Relaxed structures: SnAl4O7

In SnAl4O7, one O atom in 28 (site 4 of 4) was replaced by P, S or Se. All runs used one cell of 48 atoms, in which the atoms and the lattice relaxed.

P substituting for O (site 4 of 4) in SnAl4O7 (Pmn21), 1 in 28, spin-polarized, relaxed in HSE06:
48
Lattice="0.0261 -5.2177 -5.1218 -0.016 5.2556 -5.1621 12.7477 -0.0511 -0.014" pbc="T T T"
O 10.722 -0.977 -8.59
O 1.818 -0.963 -8.295
O 4.759 -0.891 -8.231
O 6.361 1.578 -8.162
O 7.918 -0.853 -8.074
Al 3.259 -1.788 -7.853
Al 9.449 -1.718 -7.762
Al 4.807 0.83 -7.75
Al 7.912 0.883 -7.699
Sn 12.725 -3.538 -6.718
Sn 0.024 1.893 -6.665
O 8.313 -4.148 -6.056
O 2.818 -2.038 -6.137
O 4.418 0.747 -6.086
O 8.33 1.053 -6.059
O 9.965 3.316 -6.071
O 9.962 -1.899 -6.041
P 3.086 3.64 -5.939
O 12.714 -1.619 -5.718
O 1.589 0.832 -5.605
O 11.116 -4.368 -5.489
O 11.167 0.855 -5.491
O 12.665 3.701 -5.452
Al 1.578 -0.937 -5.377
Al 3.131 -3.576 -5.272
O 1.45 -4.208 -5.248
Al 9.605 -3.464 -5.202
Al 11.202 -0.891 -5.152
Al 3.199 1.485 -5.165
Al 9.634 1.735 -5.226
Al 11.074 4.384 -5.115
Al 1.329 4.573 -4.781
Sn 6.536 -1.843 -4.274
Sn 6.362 3.443 -4.243
O 2.056 -1.059 -3.751
O 3.723 -3.365 -3.586
O 9.095 -3.317 -3.474
O 10.85 -1.141 -3.501
O 9.132 1.924 -3.497
O 3.603 1.797 -3.441
O 4.947 -0.819 -3.235
Al 3.423 -1.698 -3.018
O 8.016 -0.842 -2.972
O 6.392 1.614 -3.038
Al 9.518 -1.755 -2.65
Al 4.874 0.834 -2.598
Al 7.942 0.886 -2.591
O 4.413 0.892 -0.956

P substituting for O (site 4 of 4) in SnAl4O7 (Pmn21), 1 in 28, spin-polarized, relaxed in PBEsol:
48
Lattice="0.0169 -5.2195 -5.1025 -0.0238 5.221 -5.1056 12.7069 -0.0495 0.0069" pbc="T T T"
O 10.728 -0.996 -8.503
O 1.739 -1.009 -8.194
O 4.736 -0.914 -8.154
O 6.327 1.566 -8.116
O 7.876 -0.878 -8.028
Al 3.225 -1.806 -7.799
Al 9.416 -1.728 -7.705
Al 4.789 0.806 -7.661
Al 7.866 0.854 -7.623
Sn 12.686 -3.526 -6.729
Sn 0.026 1.871 -6.694
O 2.85 -2.044 -6.059
O 8.229 -4.178 -5.974
O 9.898 -1.901 -5.973
O 4.46 0.724 -5.975
O 8.245 1.007 -5.959
O 9.893 3.296 -5.989
P 3.204 3.701 -5.806
O 12.672 -1.62 -5.703
O 1.609 0.844 -5.584
O 11.076 -4.371 -5.495
O 11.127 0.846 -5.467
O 12.633 3.648 -5.438
Al 1.575 -0.936 -5.346
O 1.409 -4.214 -5.23
Al 3.098 -3.607 -5.213
Al 9.561 -3.487 -5.164
Al 9.585 1.701 -5.168
Al 11.166 -0.9 -5.113
Al 3.211 1.498 -5.105
Al 11.046 4.348 -5.07
Al 1.324 4.517 -4.74
Sn 6.504 -1.839 -4.301
Sn 6.322 3.425 -4.242
O 1.961 -1.081 -3.682
O 3.659 -3.388 -3.519
O 9.087 -3.328 -3.428
O 10.849 -1.132 -3.441
O 3.545 1.753 -3.352
O 9.116 1.898 -3.43
O 4.904 -0.843 -3.239
Al 3.362 -1.705 -2.965
O 7.968 -0.851 -2.962
O 6.346 1.609 -3
Al 9.482 -1.747 -2.63
Al 4.845 0.794 -2.558
Al 7.898 0.875 -2.549
O 4.411 0.803 -0.879

P substituting for O (site 4 of 4) in SnAl4O7 (Pmn21), 1 in 28, spin-polarized, relaxed in r2SCAN:
48
Lattice="0.0247 -5.2107 -5.0975 -0.0161 5.2353 -5.1242 12.6959 -0.0496 -0.0123" pbc="T T T"
O 10.7 -0.966 -8.527
O 1.792 -0.958 -8.217
O 4.747 -0.897 -8.186
O 6.333 1.582 -8.121
O 7.88 -0.862 -8.043
Al 3.244 -1.786 -7.798
Al 9.415 -1.716 -7.718
Al 4.791 0.822 -7.69
Al 7.875 0.871 -7.651
Sn 12.683 -3.534 -6.723
Sn 0.023 1.876 -6.674
O 2.828 -2.033 -6.079
O 8.269 -4.184 -6.008
O 9.903 -1.901 -5.995
O 4.42 0.722 -6.019
O 8.278 1.014 -6
O 9.903 3.302 -6.02
P 3.101 3.639 -5.872
O 12.66 -1.628 -5.703
O 1.581 0.836 -5.583
O 11.083 -4.363 -5.483
O 11.13 0.849 -5.478
O 12.618 3.665 -5.432
Al 1.568 -0.934 -5.349
O 1.434 -4.203 -5.23
Al 3.119 -3.582 -5.231
Al 9.567 -3.478 -5.174
Al 9.593 1.714 -5.191
Al 11.158 -0.894 -5.126
Al 3.188 1.478 -5.119
Al 11.034 4.363 -5.087
Al 1.318 4.549 -4.742
Sn 6.493 -1.83 -4.294
Sn 6.339 3.442 -4.252
O 2.016 -1.044 -3.709
O 3.682 -3.365 -3.54
O 10.816 -1.121 -3.466
O 9.113 1.911 -3.461
O 9.076 -3.321 -3.445
O 3.569 1.78 -3.389
O 4.922 -0.82 -3.222
Al 3.392 -1.69 -2.988
O 7.967 -0.848 -2.979
O 6.366 1.622 -3.029
Al 9.473 -1.747 -2.638
Al 4.861 0.829 -2.571
Al 7.907 0.876 -2.577
O 4.426 0.881 -0.915

S substituting for O (site 4 of 4) in SnAl4O7 (Pmn21), 1 in 28, relaxed in HSE06:
48
Lattice="0.0077 -5.2069 -5.0895 0.0007 5.2513 -5.1359 12.7388 -0.0085 -0.0106" pbc="T T T"
O 10.758 -0.982 -8.559
O 1.824 -0.99 -8.318
O 4.768 -0.872 -8.12
O 7.933 -0.817 -8.051
O 6.353 1.603 -8.127
Al 3.252 -1.748 -7.752
Al 9.455 -1.688 -7.739
Al 4.811 0.853 -7.682
Al 7.912 0.913 -7.676
Sn 12.723 -3.478 -6.704
Sn 0.02 1.846 -6.68
O 4.511 -4.109 -6.038
O 8.29 -4.111 -6.038
O 2.78 -1.962 -6.033
O 9.949 -1.872 -6.016
O 4.411 0.827 -6.021
O 8.317 1.091 -6.034
O 9.968 3.342 -6.047
S 3.211 3.629 -5.83
O 12.696 -1.588 -5.648
O 11.112 -4.336 -5.472
O 1.567 0.83 -5.519
O 11.158 0.883 -5.485
O 12.698 3.716 -5.501
O 1.509 -4.26 -5.305
Al 3.143 -3.524 -5.22
Al 9.593 -3.442 -5.19
Al 1.535 -0.925 -5.225
Al 9.631 1.766 -5.211
Al 11.171 -0.858 -5.126
Al 3.155 1.523 -5.127
Al 11.111 4.397 -5.119
Al 1.391 4.509 -4.847
Sn 6.463 -1.808 -4.254
Sn 6.366 3.485 -4.249
O 1.959 -1.076 -3.584
O 3.671 -3.341 -3.505
O 9.088 -3.29 -3.464
O 10.817 -1.09 -3.476
O 9.144 1.941 -3.486
O 3.568 1.834 -3.415
O 4.87 -0.793 -3.163
O 6.393 1.626 -3.093
O 7.979 -0.824 -2.969
Al 3.366 -1.692 -2.9
Al 9.483 -1.723 -2.643
Al 4.873 0.89 -2.593
Al 7.934 0.909 -2.605

S substituting for O (site 4 of 4) in SnAl4O7 (Pmn21), 1 in 28, relaxed in PBEsol:
48
Lattice="0.0026 -5.206 -5.0591 0.0004 5.2455 -5.1003 12.7125 -0.0028 -0.0038" pbc="T T T"
O 10.775 -0.967 -8.473
O 1.78 -0.99 -8.233
O 4.757 -0.873 -8.068
O 6.332 1.617 -8.091
O 7.912 -0.815 -8.02
Al 3.236 -1.741 -7.692
Al 9.439 -1.676 -7.687
Al 4.801 0.853 -7.619
Al 7.885 0.915 -7.62
Sn 12.698 -3.474 -6.713
Sn 0.012 1.837 -6.697
O 4.552 -4.112 -5.96
O 8.223 -4.124 -5.967
O 2.795 -1.95 -5.96
O 9.901 -1.861 -5.953
O 8.256 1.075 -5.956
O 9.926 3.348 -5.987
O 4.435 0.813 -5.942
S 3.264 3.65 -5.752
O 12.665 -1.594 -5.628
O 11.089 -4.334 -5.464
O 1.557 0.838 -5.499
O 11.137 0.884 -5.471
O 12.683 3.698 -5.497
O 1.5 -4.264 -5.295
Al 3.142 -3.538 -5.181
Al 9.563 -3.452 -5.157
Al 1.52 -0.922 -5.182
Al 9.604 1.756 -5.173
Al 11.149 -0.856 -5.087
Al 3.146 1.523 -5.086
Al 11.101 4.392 -5.085
Al 1.392 4.494 -4.82
Sn 6.441 -1.809 -4.28
Sn 6.35 3.49 -4.268
O 3.627 -3.35 -3.452
O 1.897 -1.062 -3.514
O 9.089 -3.295 -3.422
O 10.831 -1.066 -3.416
O 3.528 1.82 -3.358
O 9.149 1.935 -3.439
O 4.848 -0.793 -3.163
O 6.375 1.637 -3.099
O 7.952 -0.822 -2.969
Al 3.336 -1.682 -2.869
Al 9.464 -1.708 -2.625
Al 4.867 0.888 -2.57
Al 7.908 0.913 -2.586

Se substituting for O (site 4 of 4) in SnAl4O7 (Pmn21), 1 in 28, relaxed in HSE06:
48
Lattice="0.0047 -5.2089 -5.1166 -0.0023 5.2653 -5.176 12.7546 -0.0086 -0.0029" pbc="T T T"
O 10.752 -0.971 -8.606
O 1.822 -0.974 -8.343
O 4.773 -0.882 -8.165
O 6.348 1.604 -8.161
O 7.941 -0.807 -8.071
Al 3.252 -1.757 -7.8
Al 9.461 -1.682 -7.77
Al 4.8 0.849 -7.735
Al 7.913 0.927 -7.709
Sn 12.726 -3.485 -6.71
Sn 0.012 1.869 -6.693
O 4.526 -4.069 -6.108
O 8.298 -4.092 -6.079
O 2.763 -1.979 -6.087
O 4.375 0.786 -6.079
O 8.327 1.119 -6.071
O 9.985 3.356 -6.086
O 9.955 -1.864 -6.045
Se 3.322 3.704 -5.856
O 12.693 -1.587 -5.677
O 1.546 0.828 -5.554
O 11.109 -4.333 -5.478
O 11.162 0.891 -5.5
O 12.704 3.743 -5.502
O 1.489 -4.243 -5.301
Al 3.145 -3.534 -5.271
Al 1.524 -0.933 -5.285
Al 9.591 -3.431 -5.209
Al 3.145 1.488 -5.152
Al 9.638 1.784 -5.235
Al 11.174 -0.853 -5.146
Al 11.108 4.416 -5.138
Al 1.366 4.548 -4.834
Sn 6.498 -1.824 -4.271
Sn 6.391 3.496 -4.262
O 1.978 -1.074 -3.652
O 3.69 -3.356 -3.558
O 9.081 -3.288 -3.478
O 10.821 -1.102 -3.497
O 9.153 1.954 -3.506
O 3.561 1.82 -3.443
O 4.891 -0.778 -3.237
O 6.409 1.631 -3.124
Al 3.392 -1.693 -2.991
O 7.995 -0.82 -2.971
Al 9.495 -1.727 -2.645
Al 4.885 0.897 -2.633
Al 7.947 0.917 -2.619

Se substituting for O (site 4 of 4) in SnAl4O7 (Pmn21), 1 in 28, relaxed in PBEsol:
48
Lattice="-0.0032 -5.2051 -5.0878 -0.0032 5.2612 -5.1466 12.731 -0.0001 0.008" pbc="T T T"
O 10.77 -0.953 -8.523
O 1.778 -0.97 -8.265
O 4.763 -0.881 -8.118
O 6.326 1.621 -8.13
O 7.92 -0.799 -8.036
Al 3.235 -1.746 -7.743
Al 9.447 -1.666 -7.718
Al 4.787 0.851 -7.679
Al 7.885 0.934 -7.654
Sn 12.7 -3.477 -6.713
Sn 0 1.861 -6.715
O 4.565 -4.062 -6.038
O 8.231 -4.097 -6.008
O 2.775 -1.964 -6.018
O 9.909 -1.849 -5.982
O 4.391 0.776 -6.008
O 8.264 1.116 -5.995
O 9.948 3.366 -6.029
Se 3.379 3.729 -5.788
O 12.662 -1.585 -5.658
O 11.086 -4.326 -5.465
O 1.531 0.84 -5.534
O 11.14 0.898 -5.483
O 12.694 3.73 -5.497
O 1.477 -4.244 -5.291
Al 3.142 -3.546 -5.235
Al 9.561 -3.435 -5.173
Al 1.507 -0.926 -5.245
Al 9.611 1.782 -5.197
Al 11.151 -0.845 -5.105
Al 3.132 1.495 -5.116
Al 11.102 4.415 -5.104
Al 1.37 4.533 -4.812
Sn 6.477 -1.827 -4.295
Sn 6.385 3.502 -4.281
O 1.911 -1.061 -3.583
O 3.647 -3.363 -3.509
O 9.156 1.951 -3.459
O 9.078 -3.288 -3.435
O 10.835 -1.073 -3.435
O 3.521 1.81 -3.391
O 4.865 -0.776 -3.243
O 6.393 1.641 -3.133
Al 3.358 -1.683 -2.964
O 7.968 -0.816 -2.965
Al 9.477 -1.709 -2.623
Al 4.878 0.897 -2.617
Al 7.923 0.922 -2.598
